Relaxed structures: W3Mn

In W3Mn, every W atom was replaced by V, Nb, Mo or Ta. Each began in the structure of W3Mn, and the atoms and the lattice relaxed within its symmetry.

W3Mn (Cmmm), spin-polarized, relaxed in AM05 (VASP):
{"group": "Cmmm", "cell": {"a": 3.123, "b": 4.348, "c": 8.473}, "sites": [["Mn", "2d", 0, 0, 0.5], ["W", "2a", 0, 0, 0], ["W", "4l", 0, 0.5, 0.2643]]}

W3Mn (Cmmm), spin-polarized, relaxed in HSE03 (our DFT code) (doubtful):
{"group": "Cmmm", "cell": {"a": 3.177, "b": 4.405, "c": 8.97}, "sites": [["Mn", "2d", 0, 0, 0.5], ["W", "2a", 0, 0, 0], ["W", "4l", 0, 0.5, 0.2492]]}

W3Mn (Cmmm), spin-polarized, relaxed in vdW-DF-cx (SIESTA):
{"group": "Cmmm", "cell": {"a": 3.151, "b": 4.384, "c": 8.543}, "sites": [["Mn", "2d", 0, 0, 0.5], ["W", "2a", 0, 0, 0], ["W", "4l", 0, 0.5, 0.2644]]}

V3Mn (Cmmm), relaxed in r2SCAN (our DFT code):
{"group": "Cmmm", "cell": {"a": 2.913, "b": 4.226, "c": 8.079}, "sites": [["Mn", "2d", 0, 0, 0.5], ["V", "2a", 0, 0, 0], ["V", "4l", 0, 0.5, 0.2639]]}

V3Mn (Cmmm), relaxed in PBEsol (our DFT code):
{"group": "Cmmm", "cell": {"a": 2.893, "b": 4.183, "c": 8.048}, "sites": [["Mn", "2d", 0, 0, 0.5], ["V", "2a", 0, 0, 0], ["V", "4l", 0, 0.5, 0.2627]]}

V3Mn (Cmmm), relaxed in AM05 (VASP):
{"group": "Cmmm", "cell": {"a": 2.893, "b": 4.183, "c": 8.039}, "sites": [["Mn", "2d", 0, 0, 0.5], ["V", "2a", 0, 0, 0], ["V", "4l", 0, 0.5, 0.263]]}

V3Mn (Cmmm), relaxed in r2SCAN+rVV10 (our DFT code):
{"group": "Cmmm", "cell": {"a": 2.905, "b": 4.213, "c": 8.063}, "sites": [["Mn", "2d", 0, 0, 0.5], ["V", "2a", 0, 0, 0], ["V", "4l", 0, 0.5, 0.2638]]}

V3Mn (Cmmm), relaxed in HSE03 (our DFT code):
{"group": "Cmmm", "cell": {"a": 2.897, "b": 4.209, "c": 8.046}, "sites": [["Mn", "2d", 0, 0, 0.5], ["V", "2a", 0, 0, 0], ["V", "4l", 0, 0.5, 0.2654]]}

V3Mn (Cmmm), relaxed in HSE06 (our DFT code):
{"group": "Cmmm", "cell": {"a": 2.893, "b": 4.221, "c": 8.021}, "sites": [["Mn", "2d", 0, 0, 0.5], ["V", "2a", 0, 0, 0], ["V", "4l", 0, 0.5, 0.2655]]}

Nb3Mn (Cmmm), relaxed in PBEsol (our DFT code):
{"group": "Cmmm", "cell": {"a": 3.2, "b": 4.555, "c": 8.661}, "sites": [["Mn", "2d", 0, 0, 0.5], ["Nb", "2a", 0, 0, 0], ["Nb", "4l", 0, 0.5, 0.2756]]}

Nb3Mn (Cmmm), relaxed in AM05 (VASP):
{"group": "Cmmm", "cell": {"a": 3.214, "b": 4.576, "c": 8.654}, "sites": [["Mn", "2d", 0, 0, 0.5], ["Nb", "2a", 0, 0, 0], ["Nb", "4l", 0, 0.5, 0.276]]}

Nb3Mn (Cmmm), relaxed in r2SCAN+rVV10 (our DFT code):
{"group": "Cmmm", "cell": {"a": 3.22, "b": 4.586, "c": 8.705}, "sites": [["Mn", "2d", 0, 0, 0.5], ["Nb", "2a", 0, 0, 0], ["Nb", "4l", 0, 0.5, 0.2771]]}

Nb3Mn (Cmmm), relaxed in HSE03 (our DFT code):
{"group": "Cmmm", "cell": {"a": 3.211, "b": 4.55, "c": 8.794}, "sites": [["Mn", "2d", 0, 0, 0.5], ["Nb", "2a", 0, 0, 0], ["Nb", "4l", 0, 0.5, 0.2794]]}

Nb3Mn (Cmmm), relaxed in HSE06 (our DFT code):
{"group": "Cmmm", "cell": {"a": 3.215, "b": 4.565, "c": 8.752}, "sites": [["Mn", "2d", 0, 0, 0.5], ["Nb", "2a", 0, 0, 0], ["Nb", "4l", 0, 0.5, 0.2798]]}

Mo3Mn (Cmmm), spin-polarized, relaxed in PBEsol (our DFT code):
{"group": "Cmmm", "cell": {"a": 3.121, "b": 4.321, "c": 8.482}, "sites": [["Mn", "2d", 0, 0, 0.5], ["Mo", "2a", 0, 0, 0], ["Mo", "4l", 0, 0.5, 0.2644]]}

Mo3Mn (Cmmm), spin-polarized, relaxed in AM05 (VASP):
{"group": "Cmmm", "cell": {"a": 3.114, "b": 4.315, "c": 8.463}, "sites": [["Mn", "2d", 0, 0, 0.5], ["Mo", "2a", 0, 0, 0], ["Mo", "4l", 0, 0.5, 0.2643]]}

Mo3Mn (Cmmm), spin-polarized, relaxed in r2SCAN+rVV10 (our DFT code):
{"group": "Cmmm", "cell": {"a": 3.153, "b": 4.357, "c": 8.666}, "sites": [["Mn", "2d", 0, 0, 0.5], ["Mo", "2a", 0, 0, 0], ["Mo", "4l", 0, 0.5, 0.2573]]}

Mo3Mn (Cmmm), spin-polarized, relaxed in HSE03 (our DFT code) (doubtful):
{"group": "Cmmm", "cell": {"a": 3.162, "b": 4.38, "c": 8.93}, "sites": [["Mn", "2d", 0, 0, 0.5], ["Mo", "2a", 0, 0, 0], ["Mo", "4l", 0, 0.5, 0.2459]]}

Mo3Mn (Cmmm), spin-polarized, relaxed in HSE06 (our DFT code) (doubtful):
{"group": "Cmmm", "cell": {"a": 3.161, "b": 4.375, "c": 8.935}, "sites": [["Mn", "2d", 0, 0, 0.5], ["Mo", "2a", 0, 0, 0], ["Mo", "4l", 0, 0.5, 0.2458]]}

Mo3Mn (Cmmm), spin-polarized, relaxed in vdW-DF-cx (SIESTA):
{"group": "Cmmm", "cell": {"a": 3.133, "b": 4.337, "c": 8.511}, "sites": [["Mn", "2d", 0, 0, 0.5], ["Mo", "2a", 0, 0, 0], ["Mo", "4l", 0, 0.5, 0.2644]]}

Ta3Mn (Cmmm), relaxed in r2SCAN (our DFT code):
{"group": "Cmmm", "cell": {"a": 3.241, "b": 4.655, "c": 8.604}, "sites": [["Mn", "2d", 0, 0, 0.5], ["Ta", "2a", 0, 0, 0], ["Ta", "4l", 0, 0.5, 0.2765]]}

Ta3Mn (Cmmm), relaxed in PBEsol (our DFT code):
{"group": "Cmmm", "cell": {"a": 3.218, "b": 4.619, "c": 8.562}, "sites": [["Mn", "2d", 0, 0, 0.5], ["Ta", "2a", 0, 0, 0], ["Ta", "4l", 0, 0.5, 0.2752]]}

Ta3Mn (Cmmm), relaxed in AM05 (VASP):
{"group": "Cmmm", "cell": {"a": 3.215, "b": 4.616, "c": 8.545}, "sites": [["Mn", "2d", 0, 0, 0.5], ["Ta", "2a", 0, 0, 0], ["Ta", "4l", 0, 0.5, 0.2754]]}

Ta3Mn (Cmmm), relaxed in r2SCAN+rVV10 (our DFT code):
{"group": "Cmmm", "cell": {"a": 3.231, "b": 4.639, "c": 8.582}, "sites": [["Mn", "2d", 0, 0, 0.5], ["Ta", "2a", 0, 0, 0], ["Ta", "4l", 0, 0.5, 0.2764]]}

Ta3Mn (Cmmm), relaxed in HSE03 (our DFT code):
{"group": "Cmmm", "cell": {"a": 3.274, "b": 4.648, "c": 8.556}, "sites": [["Mn", "2d", 0, 0, 0.5], ["Ta", "2a", 0, 0, 0], ["Ta", "4l", 0, 0.5, 0.2795]]}

Ta3Mn (Cmmm), relaxed in HSE06 (our DFT code):
{"group": "Cmmm", "cell": {"a": 3.27, "b": 4.649, "c": 8.557}, "sites": [["Mn", "2d", 0, 0, 0.5], ["Ta", "2a", 0, 0, 0], ["Ta", "4l", 0, 0.5, 0.2797]]}

Ta3Mn (Cmmm), held on the lattice of W3Mn, relaxed in r2SCAN (our DFT code):
{"group": "Cmmm", "cell": {"a": 3.167, "b": 4.404, "c": 8.69}, "sites": [["Mn", "2d", 0, 0, 0.5], ["Ta", "2a", 0, 0, 0], ["Ta", "4l", 0, 0.5, 0.275]]}

Ta3Mn (Cmmm), held on the lattice of W3Mn, relaxed in PBEsol (our DFT code):
{"group": "Cmmm", "cell": {"a": 3.142, "b": 4.369, "c": 8.508}, "sites": [["Mn", "2d", 0, 0, 0.5], ["Ta", "2a", 0, 0, 0], ["Ta", "4l", 0, 0.5, 0.2738]]}

Ta3Mn (Cmmm), held on the lattice of W3Mn, relaxed in AM05 (VASP):
{"group": "Cmmm", "cell": {"a": 3.123, "b": 4.348, "c": 8.473}, "sites": [["Mn", "2d", 0, 0, 0.5], ["Ta", "2a", 0, 0, 0], ["Ta", "4l", 0, 0.5, 0.2737]]}

Ta3Mn (Cmmm), held on the lattice of W3Mn, relaxed in r2SCAN+rVV10 (our DFT code):
{"group": "Cmmm", "cell": {"a": 3.159, "b": 4.392, "c": 8.648}, "sites": [["Mn", "2d", 0, 0, 0.5], ["Ta", "2a", 0, 0, 0], ["Ta", "4l", 0, 0.5, 0.2748]]}

Ta3Mn (Cmmm), held on the lattice of W3Mn, relaxed in HSE03 (our DFT code):
{"group": "Cmmm", "cell": {"a": 3.178, "b": 4.405, "c": 8.97}, "sites": [["Mn", "2d", 0, 0, 0.5], ["Ta", "2a", 0, 0, 0], ["Ta", "4l", 0, 0.5, 0.2771]]}

Ta3Mn (Cmmm), held on the lattice of W3Mn, relaxed in HSE06 (our DFT code):
{"group": "Cmmm", "cell": {"a": 3.176, "b": 4.404, "c": 8.97}, "sites": [["Mn", "2d", 0, 0, 0.5], ["Ta", "2a", 0, 0, 0], ["Ta", "4l", 0, 0.5, 0.2772]]}
